Relaxed structures: YTaO4

A uniaxial stress strained YTaO4 along [001]. Positive strain is tensile. The atoms and the rest of the lattice relaxed, so that the only stress is the imposed one.

YTaO4 (Cmc21), -3% uniaxial strain along [001], relaxed in r2SCAN (VASP):
{"group": "Cmc2_1", "cell": {"a": 3.879, "b": 15.251, "c": 5.251}, "sites": [["O", "4a", 0, 0.0985, 0.0949], ["O", "4a", 0, 0.2995, 0.7677], ["O", "4a", 0, 0.3324, 0.2652], ["O", "4a", 0, 0.4745, 0.8898], ["Ta", "4a", 0, 0.4145, 0.5464], ["Y", "4a", 0, 0.1917, 0.4886]]}

YTaO4 (Cmc21), -3% uniaxial strain along [001], relaxed in PBEsol (VASP):
{"group": "Cmc2_1", "cell": {"a": 3.871, "b": 15.227, "c": 5.223}, "sites": [["O", "4a", 0, 0.0994, 0.0966], ["O", "4a", 0, 0.2992, 0.7689], ["O", "4a", 0, 0.3311, 0.2646], ["O", "4a", 0, 0.4749, 0.8892], ["Ta", "4a", 0, 0.414, 0.547], ["Y", "4a", 0, 0.1932, 0.4863]]}

YTaO4 (Cmc21), -1.5% uniaxial strain along [001], relaxed in r2SCAN (VASP):
{"group": "Cmc2_1", "cell": {"a": 3.865, "b": 15.199, "c": 5.332}, "sites": [["O", "4a", 0, 0.0985, 0.4013], ["O", "4a", 0, 0.2991, 0.7328], ["O", "4a", 0, 0.3331, 0.2331], ["O", "4a", 0, 0.4753, 0.6138], ["Ta", "4a", 0, 0.4146, 0.9536], ["Y", "4a", 0, 0.1918, 0.0129]]}

YTaO4 (Cmc21), -1.5% uniaxial strain along [001], relaxed in PBEsol (VASP):
{"group": "Cmc2_1", "cell": {"a": 3.857, "b": 15.188, "c": 5.304}, "sites": [["O", "4a", 0, 0.0996, 0.3992], ["O", "4a", 0, 0.2989, 0.7314], ["O", "4a", 0, 0.3317, 0.2336], ["O", "4a", 0, 0.476, 0.6154], ["Ta", "4a", 0, 0.4141, 0.9529], ["Y", "4a", 0, 0.1935, 0.015]]}

YTaO4 (Cmc21), +1.5% uniaxial strain along [001], relaxed in r2SCAN (VASP):
{"group": "Cmc2_1", "cell": {"a": 3.841, "b": 15.06, "c": 5.495}, "sites": [["O", "4a", 0, 0.0979, 0.3957], ["O", "4a", 0, 0.2984, 0.7344], ["O", "4a", 0, 0.3343, 0.2289], ["O", "4a", 0, 0.4756, 0.6175], ["Ta", "4a", 0, 0.4151, 0.9543], ["Y", "4a", 0, 0.1917, 0.0166]]}

YTaO4 (Cmc21), +1.5% uniaxial strain along [001], relaxed in PBEsol (VASP):
{"group": "Cmc2_1", "cell": {"a": 3.834, "b": 15.074, "c": 5.465}, "sites": [["O", "4a", 0, 0.0992, 0.1065], ["O", "4a", 0, 0.2984, 0.7676], ["O", "4a", 0, 0.3327, 0.2711], ["O", "4a", 0, 0.4771, 0.8787], ["Ta", "4a", 0, 0.4145, 0.5467], ["Y", "4a", 0, 0.1938, 0.4819]]}

YTaO4 (Cmc21), +3% uniaxial strain along [001], relaxed in r2SCAN (VASP):
{"group": "Cmc2_1", "cell": {"a": 3.831, "b": 14.97, "c": 5.576}, "sites": [["O", "4a", 0, 0.0973, 0.3935], ["O", "4a", 0, 0.2979, 0.7359], ["O", "4a", 0, 0.335, 0.2265], ["O", "4a", 0, 0.4751, 0.6175], ["Ta", "4a", 0, 0.4154, 0.9547], ["Y", "4a", 0, 0.1914, 0.0193]]}

YTaO4 (Cmc21), +3% uniaxial strain along [001], relaxed in PBEsol (VASP):
{"group": "Cmc2_1", "cell": {"a": 3.823, "b": 15.003, "c": 5.546}, "sites": [["O", "4a", 0, 0.0988, 0.3913], ["O", "4a", 0, 0.2981, 0.7335], ["O", "4a", 0, 0.3332, 0.2262], ["O", "4a", 0, 0.4771, 0.6225], ["Ta", "4a", 0, 0.4148, 0.9536], ["Y", "4a", 0, 0.1938, 0.0202]]}

YTaO4 (Cmc21), +3% uniaxial strain along [001], other dimensions held, relaxed in r2SCAN (VASP):
{"group": "Cmc2_1", "cell": {"a": 3.853, "b": 15.133, "c": 5.576}, "sites": [["O", "4a", 0, 0.0981, 0.1059], ["O", "4a", 0, 0.2991, 0.7668], ["O", "4a", 0, 0.3337, 0.2761], ["O", "4a", 0, 0.4781, 0.8759], ["Ta", "4a", 0, 0.4152, 0.5463], ["Y", "4a", 0, 0.1937, 0.4817]]}

YTaO4 (Cmc21), +3% uniaxial strain along [001], other dimensions held, relaxed in PBEsol (VASP):
{"group": "Cmc2_1", "cell": {"a": 3.845, "b": 15.135, "c": 5.546}, "sites": [["O", "4a", 0, 0.0993, 0.3917], ["O", "4a", 0, 0.299, 0.7314], ["O", "4a", 0, 0.3321, 0.224], ["O", "4a", 0, 0.4797, 0.6281], ["Ta", "4a", 0, 0.4146, 0.9525], ["Y", "4a", 0, 0.1956, 0.0197]]}
